Relaxed structures: Zn4S3Te

In Zn4S3Te, every Zn atom was replaced by Mg or Cd. Each began in the structure of Zn4S3Te, and the atoms and the lattice relaxed within its symmetry.

Mg4S3Te (P3m1), relaxed in PBEsol (VASP):
{"group": "P3m1", "cell": {"a": 4.131, "c": 13.486}, "sites": [["Mg", "1a", 0, 0, 0.524], ["Mg", "1a", 0, 0, 0.991], ["Mg", "1b", "1/3", "2/3", 0.226], ["Mg", "1c", "2/3", "1/3", 0.7587], ["S", "1a", 0, 0, 0.1729], ["S", "1a", 0, 0, 0.7057], ["S", "1c", "2/3", "1/3", 0.9395], ["Te", "1b", "1/3", "2/3", 0.4323]]}
